Relaxed structures: Y5Si3

One point defect at a time was put into Y5Si3: Si vacancy (10-fold site); Y vacancy (8-fold site); N interstitial. The perfect cell has 32 atoms. Its lattice was held, and the atoms relaxed.

Y5Si3 (I4/mcm), relaxed in r2SCAN:
{"group": "I4/mcm", "cell": {"a": 7.574, "c": 13.562}, "sites": [["Si", "4a", 0, 0, 0.25], ["Si", "8h", 0.1259, 0.3741, 0], ["Y", "4c", 0, 0, 0], ["Y", "16l", 0.1704, 0.3296, 0.3557]]}

Y5Si3 (started in I4/mcm), relaxed in PBEsol (doubtful: it relaxed to a cell whose proportions differ from the given one's by over 8%):
{"group": "Fmmm", "cell": {"a": 10.532, "b": 10.532, "c": 13.471}, "sites": [["Si", "8f", 0.25, 0.25, 0.25], ["Si", "8g", 0.1221, 0, 0], ["Si", "8h", 0, 0.1219, 0.5], ["Y", "8e", 0.25, 0.25, 0], ["Y", "16m", 0, 0.1732, 0.145], ["Y", "16n", 0.1732, 0, 0.355]]}

Y5Si3 (I4/mcm), relaxed in r2SCAN+D3(BJ):
{"group": "I4/mcm", "cell": {"a": 7.53, "c": 13.471}, "sites": [["Si", "4a", 0, 0, 0.25], ["Si", "8h", 0.1249, 0.3751, 0], ["Y", "4c", 0, 0, 0], ["Y", "16l", 0.1711, 0.3289, 0.3552]]}

A neutral Si vacancy (10-fold site) in Y5Si3 (I4/mcm), 32-atom cell, relaxed in r2SCAN:
{"group": "C222", "cell": {"a": 10.711, "b": 13.562, "c": 10.711}, "sites": [["Si", "2b", 0, 0.5, 0], ["Si", "2c", 0, 0.5, 0.5], ["Si", "2d", 0, 0, 0.5], ["Si", "4k", 0.25, 0.25, 0.1212], ["Si", "4k", 0.25, 0.25, 0.38], ["Si", "8l", 0.1218, 0.2532, 0.7521], ["Y", "4g", 0, 0.2626, 0], ["Y", "4h", 0, 0.2687, 0.5], ["Y", "8l", 0.079, 0.11, 0.2587], ["Y", "8l", 0.0869, 0.397, 0.2486], ["Y", "8l", 0.2422, 0.1061, 0.5835], ["Y", "8l", 0.2486, 0.1065, 0.919]]}

A neutral Si vacancy (10-fold site) in Y5Si3 (I4/mcm), 32-atom cell, relaxed in PBEsol (doubtful: it relaxed to a cell whose proportions differ from the given one's by over 8%):
{"group": "C222", "cell": {"a": 10.532, "b": 13.471, "c": 10.532}, "sites": [["Si", "2b", 0, 0.5, 0], ["Si", "2c", 0, 0.5, 0.5], ["Si", "2d", 0, 0, 0.5], ["Si", "4k", 0.25, 0.25, 0.1269], ["Si", "4k", 0.25, 0.25, 0.3744], ["Si", "8l", 0.1269, 0.2514, 0.7516], ["Y", "4g", 0, 0.2583, 0], ["Y", "4h", 0, 0.2613, 0.5], ["Y", "8l", 0.0773, 0.1075, 0.2571], ["Y", "8l", 0.081, 0.3966, 0.2487], ["Y", "8l", 0.2453, 0.1048, 0.5803], ["Y", "8l", 0.2482, 0.3945, 0.9215]]}

A neutral Si vacancy (10-fold site) in Y5Si3 (I4/mcm), 32-atom cell, relaxed in r2SCAN+D3(BJ):
{"group": "C222", "cell": {"a": 10.649, "b": 13.471, "c": 10.649}, "sites": [["Si", "2b", 0, 0.5, 0], ["Si", "2c", 0, 0.5, 0.5], ["Si", "2d", 0, 0, 0.5], ["Si", "4k", 0.25, 0.25, 0.1234], ["Si", "4k", 0.25, 0.25, 0.3781], ["Si", "8l", 0.1235, 0.253, 0.7521], ["Y", "4g", 0, 0.265, 0], ["Y", "4h", 0, 0.2671, 0.5], ["Y", "8l", 0.0781, 0.1092, 0.2572], ["Y", "8l", 0.0862, 0.3977, 0.2491], ["Y", "8l", 0.2429, 0.1055, 0.5827], ["Y", "8l", 0.2472, 0.1058, 0.9202]]}

A neutral Y vacancy (8-fold site) in Y5Si3 (I4/mcm), 32-atom cell, relaxed in r2SCAN:
31
Lattice="-3.7868 -3.7868 -6.7809 -3.7868 -3.7868 6.7809 -7.5736 7.5736 0" pbc="T T T"
Y -5.026 -1.239 -4.916
Y -10.044 1.317 -4.843
Si -3.773 -3.752 -3.495
Si -7.539 0.014 -3.495
Y -6.229 -2.442 -2.013
Y -9.996 -1.219 -1.954
Y -12.579 1.365 -1.954
Y -2.506 -1.423 -1.92
Y -5.21 1.281 -1.92
Y -8.904 2.457 -1.878
Si -6.712 -4.732 -0.158
Si -8.519 -2.926 -0.158
Si -2.82 0.966 -0.133
Si -12.308 -0.947 -0.036
Si -4.64 -0.853 -0.021
Si -10.411 0.949 0.068
Si -6.655 2.799 0.052
Si -8.561 4.705 0.052
Y -4.064 -3.624 0.522
Y -7.411 -0.277 0.522
Y -10.149 -1.334 1.931
Y -2.389 -1.178 1.936
Y -12.694 1.212 1.931
Y -4.965 1.397 1.936
Y -8.865 2.495 2.017
Si -7.668 0.088 3.491
Si -11.272 3.693 3.491
Y -5.142 -1.355 4.482
Y -10.138 1.222 4.837
Y -3.776 -3.768 6.611
Y -7.554 0.01 6.611

A neutral Y vacancy (8-fold site) in Y5Si3 (I4/mcm), 32-atom cell, relaxed in PBEsol (doubtful: it relaxed to a cell whose proportions differ from the given one's by over 8%):
31
Lattice="-3.7235 -3.7235 -6.7356 -3.7235 -3.7235 6.7356 -7.447 7.447 0" pbc="T T T"
Y -4.937 -1.214 -4.859
Y -9.866 1.305 -4.797
Si -3.704 -3.69 -3.471
Si -7.413 0.02 -3.471
Y -6.108 -2.385 -1.995
Y -9.824 -1.213 -1.959
Y -12.384 1.347 -1.959
Y -2.437 -1.4 -1.918
Y -5.124 1.287 -1.918
Y -8.766 2.404 -1.878
Si -6.618 -4.651 -0.184
Si -8.375 -2.894 -0.184
Si -2.775 0.948 -0.12
Si -12.077 -0.907 -0.032
Si -4.538 -0.814 -0.037
Si -10.256 0.914 0.057
Si -6.575 2.766 0.057
Si -8.405 4.595 0.057
Y -4.005 -3.561 0.516
Y -7.285 -0.281 0.516
Y -9.955 -1.322 1.924
Y -2.343 -1.172 1.931
Y -12.492 1.215 1.924
Y -4.895 1.381 1.931
Y -8.743 2.427 2.012
Si -7.534 0.086 3.473
Si -11.084 3.637 3.473
Y -5.074 -1.351 4.442
Y -9.962 1.208 4.804
Y -3.712 -3.711 6.594
Y -7.435 0.012 6.594

A neutral Y vacancy (8-fold site) in Y5Si3 (I4/mcm), 32-atom cell, relaxed in r2SCAN+D3(BJ):
31
Lattice="-3.7651 -3.7651 -6.7357 -3.7651 -3.7651 6.7357 -7.5301 7.5301 0" pbc="T T T"
Y -4.994 -1.229 -4.869
Y -9.984 1.312 -4.801
Si -3.75 -3.733 -3.465
Si -7.498 0.015 -3.465
Y -6.19 -2.425 -2.004
Y -2.484 -1.41 -1.916
Y -9.94 -1.219 -1.949
Y -5.175 1.281 -1.916
Y -12.514 1.355 -1.949
Y -8.854 2.441 -1.873
Si -6.679 -4.702 -0.16
Si -8.467 -2.914 -0.16
Si -2.805 0.96 -0.127
Si -12.231 -0.936 -0.033
Si -4.61 -0.845 -0.023
Si -10.357 0.938 0.062
Si -6.623 2.788 0.052
Si -8.507 4.673 0.052
Y -4.044 -3.604 0.513
Y -7.369 -0.279 0.513
Y -10.08 -1.327 1.925
Y -2.377 -1.18 1.929
Y -12.622 1.215 1.925
Y -4.945 1.388 1.929
Y -8.819 2.476 2.007
Si -7.619 0.084 3.465
Si -11.211 3.676 3.465
Y -5.119 -1.354 4.438
Y -10.076 1.219 4.799
Y -3.755 -3.746 6.577
Y -7.511 0.01 6.577

A neutral N interstitial in Y5Si3 (I4/mcm), 32-atom cell, relaxed in r2SCAN:
{"group": "Amm2", "cell": {"a": 10.711, "b": 10.711, "c": 13.562}, "sites": [["N", "2a", 0, 0, 0.4981], ["Si", "4c", 0.1325, 0, 0.7511], ["Si", "4c", 0.3741, 0, 0.2511], ["Si", "4d", 0, 0.1316, 0.2455], ["Si", "4e", 0.5, 0.127, 0.752], ["Si", "8f", 0.252, 0.248, 0.0004], ["Y", "4c", 0.1597, 0, 0.3954], ["Y", "4c", 0.171, 0, 0.107], ["Y", "4c", 0.3295, 0, 0.8962], ["Y", "4c", 0.3371, 0, 0.6056], ["Y", "4d", 0, 0.1591, 0.6013], ["Y", "4d", 0, 0.1629, 0.8928], ["Y", "4e", 0.5, 0.1699, 0.3952], ["Y", "4e", 0.5, 0.1708, 0.1072], ["Y", "8f", 0.249, 0.2493, 0.7498]]}

A neutral N interstitial in Y5Si3 (I4/mcm), 32-atom cell, relaxed in PBEsol (doubtful: it relaxed to a cell whose proportions differ from the given one's by over 8%):
{"group": "Amm2", "cell": {"a": 10.532, "b": 10.532, "c": 13.471}, "sites": [["N", "2a", 0, 0, 0.4981], ["Si", "4c", 0.125, 0, 0.7521], ["Si", "4c", 0.3779, 0, 0.2516], ["Si", "4d", 0, 0.1246, 0.2444], ["Si", "4e", 0.5, 0.1224, 0.7518], ["Si", "8f", 0.2524, 0.248, 0.0004], ["Y", "4c", 0.1625, 0, 0.3962], ["Y", "4c", 0.1752, 0, 0.1057], ["Y", "4c", 0.3264, 0, 0.8965], ["Y", "4c", 0.3336, 0, 0.6051], ["Y", "4d", 0, 0.1619, 0.6004], ["Y", "4d", 0, 0.1673, 0.8941], ["Y", "4e", 0.5, 0.1729, 0.396], ["Y", "4e", 0.5, 0.1732, 0.1066], ["Y", "8f", 0.2488, 0.249, 0.7498]]}

A neutral N interstitial in Y5Si3 (I4/mcm), 32-atom cell, relaxed in r2SCAN+D3(BJ):
{"group": "Amm2", "cell": {"a": 10.649, "b": 10.649, "c": 13.471}, "sites": [["N", "2a", 0, 0, 0.498], ["Si", "4c", 0.1305, 0, 0.7514], ["Si", "4c", 0.3753, 0, 0.2512], ["Si", "4d", 0, 0.1297, 0.2451], ["Si", "4e", 0.5, 0.1255, 0.7521], ["Si", "8f", 0.2519, 0.2483, 0.0004], ["Y", "4c", 0.1607, 0, 0.3953], ["Y", "4c", 0.1723, 0, 0.1063], ["Y", "4c", 0.3285, 0, 0.8968], ["Y", "4c", 0.3363, 0, 0.6051], ["Y", "4d", 0, 0.16, 0.6013], ["Y", "4d", 0, 0.1639, 0.8936], ["Y", "4e", 0.5, 0.1708, 0.3958], ["Y", "4e", 0.5, 0.1716, 0.1067], ["Y", "8f", 0.2489, 0.2493, 0.7498]]}
